Relaxed structures: Nb7Mo

Films of Nb7Mo with (100) faces were cut to different thicknesses. Each has the bulk's composition, and bare surfaces. Indices refer to the conventional cell of the ordered crystal (I4/mmm). On the cubic axes of the simpler crystal in which Nb and Mo aren't told apart, (100) is of the type {110}. The in-plane lattice was held at the bulk's, and all atoms relaxed.

Nb7Mo (I4/mmm), relaxed in r2SCAN:
{"group": "I4/mmm", "cell": {"a": 4.631, "c": 13.177}, "sites": [["Mo", "2b", 0, 0, 0.5], ["Nb", "2a", 0, 0, 0], ["Nb", "4e", 0, 0, 0.2491], ["Nb", "8g", 0, 0.5, 0.1225]]}

Nb7Mo (I4/mmm), relaxed in r2SCAN+D3(BJ)-ATM:
{"group": "I4/mmm", "cell": {"a": 4.615, "c": 13.135}, "sites": [["Mo", "2b", 0, 0, 0.5], ["Nb", "2a", 0, 0, 0], ["Nb", "4e", 0, 0, 0.2492], ["Nb", "8g", 0, 0.5, 0.1225]]}

The (100) surface of Nb7Mo (I4/mmm), 4.6 Å film, relaxed in r2SCAN:
16
Lattice="13.1776 0 0 0 4.6307 0 0 0 15.2937" pbc="T T F"
Nb 6.589 2.315 6.43
Nb 4.928 0 6.525
Nb 8.249 0 6.525
Nb 1.587 0 6.65
Nb 11.591 0 6.65
Nb 3.247 2.315 6.572
Nb 9.93 2.315 6.572
Mo 0 2.315 6.833
Mo 6.589 0 8.461
Nb 5.002 2.315 8.644
Nb 8.176 2.315 8.644
Nb 3.342 0 8.722
Nb 9.836 0 8.722
Nb 1.661 2.315 8.769
Nb 11.517 2.315 8.769
Nb 0 0 8.863

The (100) surface of Nb7Mo (I4/mmm), 4.6 Å film, relaxed in PBEsol:
16
Lattice="13.0599 0 0 0 4.5872 0 0 0 15.2937" pbc="T T F"
Nb 4.88 0 6.537
Nb 8.18 0 6.537
Nb 6.53 2.294 6.456
Nb 1.57 0 6.643
Nb 11.49 0 6.643
Nb 3.219 2.294 6.582
Nb 9.841 2.294 6.582
Mo 0 2.294 6.814
Mo 6.53 0 8.479
Nb 3.311 0 8.711
Nb 9.749 0 8.711
Nb 4.96 2.294 8.65
Nb 8.1 2.294 8.65
Nb 0 0 8.838
Nb 1.65 2.294 8.757
Nb 11.41 2.294 8.757

The (100) surface of Nb7Mo (I4/mmm), 4.6 Å film, relaxed in r2SCAN+D3(BJ)-ATM:
16
Lattice="13.1371 0 0 0 4.6145 0 0 0 15.2937" pbc="T T F"
Nb 6.569 2.307 6.427
Nb 4.912 0 6.517
Nb 8.225 0 6.517
Nb 1.584 0 6.646
Nb 11.553 0 6.646
Nb 3.238 2.307 6.565
Nb 9.899 2.307 6.565
Mo 0 2.307 6.831
Mo 6.569 0 8.463
Nb 4.984 2.307 8.648
Nb 8.153 2.307 8.648
Nb 3.33 0 8.729
Nb 9.807 0 8.729
Nb 1.656 2.307 8.776
Nb 11.481 2.307 8.776
Nb 0 0 8.867

The (100) surface of Nb7Mo (I4/mmm), 6.9 Å film, relaxed in r2SCAN:
24
Lattice="13.1776 0 0 0 4.6307 0 0 0 17.5875" pbc="T T F"
Nb 1.599 0 6.517
Nb 4.959 0 6.544
Nb 8.218 0 6.544
Nb 11.579 0 6.517
Nb 3.299 2.315 6.509
Nb 6.589 2.315 6.496
Nb 9.878 2.315 6.509
Mo 0 2.315 6.606
Nb 0 0 8.794
Nb 3.279 0 8.794
Mo 6.589 0 8.794
Nb 9.898 0 8.794
Nb 1.639 2.315 8.794
Nb 4.973 2.315 8.794
Nb 8.204 2.315 8.794
Nb 11.539 2.315 8.794
Nb 4.959 0 11.044
Nb 8.218 0 11.044
Mo 0 2.315 10.982
Nb 1.599 0 11.071
Nb 11.579 0 11.071
Nb 3.299 2.315 11.079
Nb 6.589 2.315 11.092
Nb 9.878 2.315 11.079

The (100) surface of Nb7Mo (I4/mmm), 6.9 Å film, relaxed in PBEsol:
24
Lattice="13.0599 0 0 0 4.5872 0 0 0 17.5875" pbc="T T F"
Nb 1.591 0 6.53
Nb 11.469 0 6.53
Nb 3.26 2.294 6.526
Nb 6.53 2.294 6.521
Nb 9.8 2.294 6.526
Nb 4.915 0 6.559
Nb 8.145 0 6.559
Mo 0 2.294 6.622
Nb 0 0 8.794
Nb 3.252 0 8.794
Mo 6.53 0 8.794
Nb 9.808 0 8.794
Nb 1.628 2.294 8.794
Nb 4.925 2.294 8.794
Nb 8.135 2.294 8.794
Nb 11.432 2.294 8.794
Nb 4.915 0 11.029
Nb 8.145 0 11.029
Mo 0 2.294 10.966
Nb 1.591 0 11.057
Nb 11.469 0 11.057
Nb 3.26 2.294 11.061
Nb 6.53 2.294 11.067
Nb 9.8 2.294 11.061

The (100) surface of Nb7Mo (I4/mmm), 6.9 Å film, relaxed in r2SCAN+D3(BJ)-ATM:
24
Lattice="13.1371 0 0 0 4.6145 0 0 0 17.5875" pbc="T T F"
Nb 1.594 0 6.516
Nb 4.942 0 6.542
Nb 8.195 0 6.542
Nb 11.543 0 6.516
Nb 3.289 2.307 6.508
Nb 6.569 2.307 6.497
Nb 9.848 2.307 6.508
Mo 0 2.307 6.604
Nb 0 0 8.794
Nb 3.27 0 8.794
Mo 6.569 0 8.794
Nb 9.867 0 8.794
Nb 1.635 2.307 8.794
Nb 4.958 2.307 8.794
Nb 8.179 2.307 8.794
Nb 11.502 2.307 8.794
Nb 4.942 0 11.045
Nb 8.195 0 11.045
Mo 0 2.307 10.984
Nb 1.594 0 11.071
Nb 11.543 0 11.071
Nb 3.289 2.307 11.079
Nb 6.569 2.307 11.091
Nb 9.848 2.307 11.079

The (100) surface of Nb7Mo (I4/mmm), 9.2 Å film, relaxed in r2SCAN:
32
Lattice="13.1776 0 0 0 4.6307 0 0 0 19.8812" pbc="T T F"
Nb 6.589 2.315 6.496
Nb 1.59 0 6.573
Nb 4.968 0 6.568
Nb 8.21 0 6.568
Nb 11.587 0 6.573
Nb 3.292 2.315 6.573
Nb 9.885 2.315 6.573
Mo 0 2.315 6.692
Mo 6.589 0 8.721
Nb 4.963 2.315 8.742
Nb 8.215 2.315 8.742
Nb 0 0 8.816
Nb 3.266 0 8.757
Nb 9.911 0 8.757
Nb 1.627 2.315 8.806
Nb 11.55 2.315 8.806
Nb 1.626 0 11.139
Nb 4.962 0 11.075
Nb 8.216 0 11.075
Nb 11.552 0 11.139
Nb 3.322 2.315 11.124
Nb 6.589 2.315 11.065
Nb 9.855 2.315 11.124
Mo 0 2.315 11.16
Mo 6.589 0 13.189
Nb 3.297 0 13.308
Nb 9.881 0 13.308
Nb 1.621 2.315 13.313
Nb 4.999 2.315 13.308
Nb 8.179 2.315 13.308
Nb 11.557 2.315 13.313
Nb 0 0 13.386

The (100) surface of Nb7Mo (I4/mmm), 9.2 Å film, relaxed in PBEsol:
32
Lattice="13.0599 0 0 0 4.5872 0 0 0 19.8812" pbc="T T F"
Nb 6.53 2.294 6.528
Nb 1.581 0 6.587
Nb 4.917 0 6.586
Nb 8.143 0 6.586
Nb 11.479 0 6.587
Nb 3.255 2.294 6.582
Nb 9.805 2.294 6.582
Mo 0 2.294 6.707
Mo 6.53 0 8.734
Nb 0 0 8.82
Nb 3.244 0 8.767
Nb 9.816 0 8.767
Nb 1.617 2.294 8.812
Nb 4.915 2.294 8.755
Nb 8.145 2.294 8.755
Nb 11.443 2.294 8.812
Nb 1.615 0 11.126
Nb 4.913 0 11.069
Nb 8.147 0 11.069
Nb 11.445 0 11.126
Mo 0 2.294 11.148
Nb 3.286 2.294 11.114
Nb 6.53 2.294 11.062
Nb 9.774 2.294 11.114
Mo 6.53 0 13.174
Nb 3.275 0 13.299
Nb 9.785 0 13.299
Nb 1.613 2.294 13.295
Nb 4.949 2.294 13.295
Nb 8.11 2.294 13.295
Nb 11.447 2.294 13.295
Nb 0 0 13.354

The (100) surface of Nb7Mo (I4/mmm), 9.2 Å film, relaxed in r2SCAN+D3(BJ)-ATM:
32
Lattice="13.1371 0 0 0 4.6145 0 0 0 19.8812" pbc="T T F"
Nb 6.569 2.307 6.496
Nb 1.586 0 6.572
Nb 4.95 0 6.567
Nb 8.187 0 6.567
Nb 11.551 0 6.572
Nb 3.283 2.307 6.57
Nb 9.854 2.307 6.57
Mo 0 2.307 6.69
Mo 6.569 0 8.727
Nb 4.948 2.307 8.748
Nb 8.19 2.307 8.748
Nb 0 0 8.82
Nb 3.257 0 8.763
Nb 9.881 0 8.763
Nb 1.623 2.307 8.811
Nb 11.514 2.307 8.811
Nb 1.621 0 11.133
Nb 4.946 0 11.07
Nb 8.191 0 11.07
Nb 11.516 0 11.133
Nb 3.312 2.307 11.118
Nb 6.569 2.307 11.061
Nb 9.825 2.307 11.118
Mo 0 2.307 11.155
Mo 6.569 0 13.191
Nb 3.285 0 13.311
Nb 9.852 0 13.311
Nb 1.619 2.307 13.314
Nb 4.982 2.307 13.309
Nb 8.155 2.307 13.309
Nb 11.518 2.307 13.314
Nb 0 0 13.385

The (100) surface of Nb7Mo (I4/mmm), 11.5 Å film, relaxed in r2SCAN:
40
Lattice="13.1776 0 0 0 4.6307 0 0 0 22.175" pbc="T T F"
Nb 1.591 0 6.537
Nb 11.586 0 6.537
Nb 3.301 2.315 6.534
Nb 6.589 2.315 6.496
Nb 9.876 2.315 6.534
Nb 4.965 0 6.556
Nb 8.213 0 6.556
Mo 0 2.315 6.635
Nb 0 0 8.782
Nb 3.28 0 8.774
Mo 6.589 0 8.766
Nb 9.897 0 8.774
Nb 1.632 2.315 8.794
Nb 4.971 2.315 8.767
Nb 8.207 2.315 8.767
Nb 11.546 2.315 8.794
Nb 1.624 0 11.087
Nb 4.974 0 11.087
Nb 8.203 0 11.087
Nb 11.553 0 11.087
Mo 0 2.315 11.087
Nb 3.328 2.315 11.087
Nb 6.589 2.315 11.087
Nb 9.85 2.315 11.087
Nb 0 0 13.393
Nb 3.28 0 13.401
Mo 6.589 0 13.409
Nb 9.897 0 13.401
Nb 1.632 2.315 13.381
Nb 4.971 2.315 13.408
Nb 8.207 2.315 13.408
Nb 11.546 2.315 13.381
Mo 0 2.315 15.54
Nb 1.591 0 15.638
Nb 4.965 0 15.619
Nb 8.213 0 15.619
Nb 11.586 0 15.638
Nb 3.301 2.315 15.641
Nb 9.876 2.315 15.641
Nb 6.589 2.315 15.679

The (100) surface of Nb7Mo (I4/mmm), 11.5 Å film, relaxed in PBEsol:
40
Lattice="13.0599 0 0 0 4.5872 0 0 0 22.175" pbc="T T F"
Nb 6.53 2.294 6.532
Nb 1.583 0 6.564
Nb 4.918 0 6.58
Nb 8.142 0 6.58
Nb 11.477 0 6.564
Nb 3.267 2.294 6.56
Nb 9.793 2.294 6.56
Mo 0 2.294 6.658
Nb 0 0 8.799
Nb 3.254 0 8.788
Mo 6.53 0 8.781
Nb 9.806 0 8.788
Nb 1.62 2.294 8.806
Nb 4.923 2.294 8.783
Nb 8.137 2.294 8.783
Nb 11.44 2.294 8.806
Nb 1.614 0 11.087
Nb 4.929 0 11.087
Nb 8.131 0 11.087
Nb 11.446 0 11.087
Mo 0 2.294 11.087
Nb 3.29 2.294 11.087
Nb 6.53 2.294 11.087
Nb 9.77 2.294 11.087
Nb 0 0 13.376
Nb 3.254 0 13.387
Mo 6.53 0 13.394
Nb 9.806 0 13.387
Nb 1.62 2.294 13.369
Nb 4.923 2.294 13.392
Nb 8.137 2.294 13.392
Nb 11.44 2.294 13.369
Mo 0 2.294 15.517
Nb 1.583 0 15.611
Nb 4.918 0 15.595
Nb 8.142 0 15.595
Nb 11.477 0 15.611
Nb 3.267 2.294 15.615
Nb 6.53 2.294 15.643
Nb 9.793 2.294 15.615

The (100) surface of Nb7Mo (I4/mmm), 11.5 Å film, relaxed in r2SCAN+D3(BJ)-ATM:
40
Lattice="13.1371 0 0 0 4.6145 0 0 0 22.175" pbc="T T F"
Nb 1.588 0 6.542
Nb 11.549 0 6.542
Nb 3.292 2.307 6.538
Nb 6.569 2.307 6.503
Nb 9.846 2.307 6.538
Nb 4.947 0 6.559
Nb 8.19 0 6.559
Mo 0 2.307 6.638
Nb 0 0 8.79
Nb 3.27 0 8.783
Mo 6.569 0 8.773
Nb 9.867 0 8.783
Nb 1.628 2.307 8.801
Nb 4.955 2.307 8.775
Nb 8.182 2.307 8.775
Nb 11.509 2.307 8.801
Nb 1.62 0 11.087
Nb 4.959 0 11.087
Nb 8.178 0 11.087
Nb 11.517 0 11.087
Mo 0 2.307 11.087
Nb 3.316 2.307 11.087
Nb 6.569 2.307 11.087
Nb 9.821 2.307 11.087
Nb 0 0 13.385
Nb 3.27 0 13.392
Mo 6.569 0 13.402
Nb 9.867 0 13.392
Nb 1.628 2.307 13.374
Nb 4.955 2.307 13.4
Nb 8.182 2.307 13.4
Nb 11.509 2.307 13.374
Mo 0 2.307 15.537
Nb 1.588 0 15.633
Nb 4.947 0 15.616
Nb 8.19 0 15.616
Nb 11.549 0 15.633
Nb 3.292 2.307 15.637
Nb 9.846 2.307 15.637
Nb 6.569 2.307 15.672
